Relaxed structures: AmSb

In AmSb, one Am atom in 14 was replaced by Y, Zr or La. All runs used one cell of 28 atoms, in which the atoms and the lattice relaxed.

Y substituting for Am in AmSb (R-3m), 1 in 14, spin-polarized, relaxed in PBEsol:
{"group": "R-3", "cell": {"a": 11.565, "c": 21.731}, "sites": [["Am", "3b", 0, 0, 0.5], ["Am", "18f", 0.0466, 0.8087, 0.1671], ["Am", "18f", 0.0486, 0.8093, 0.6665], ["Sb", "6c", 0, 0, 0.2506], ["Sb", "18f", 0.0469, 0.8108, 0.9166], ["Sb", "18f", 0.0475, 0.8093, 0.4166], ["Y", "3a", 0, 0, 0]]}

Zr substituting for Am in AmSb (R-3m), 1 in 14, spin-polarized, relaxed in PBEsol:
{"group": "R-3", "cell": {"a": 11.505, "c": 21.652}, "sites": [["Am", "3b", 0, 0, 0.5], ["Am", "18f", 0.0426, 0.8036, 0.1684], ["Am", "18f", 0.0506, 0.8098, 0.667], ["Sb", "6c", 0, 0, 0.2505], ["Sb", "18f", 0.0425, 0.8173, 0.9188], ["Sb", "18f", 0.0492, 0.8106, 0.4164], ["Zr", "3a", 0, 0, 0]]}

La substituting for Am in AmSb (R-3m), 1 in 14, spin-polarized, relaxed in PBEsol:
{"group": "R-3", "cell": {"a": 11.611, "c": 21.815}, "sites": [["Am", "3b", 0, 0, 0.5], ["Am", "18f", 0.0463, 0.8088, 0.6662], ["Am", "18f", 0.0503, 0.8128, 0.1661], ["La", "3a", 0, 0, 0], ["Sb", "6c", 0, 0, 0.2504], ["Sb", "18f", 0.0461, 0.8083, 0.4168], ["Sb", "18f", 0.0509, 0.8062, 0.9151]]}
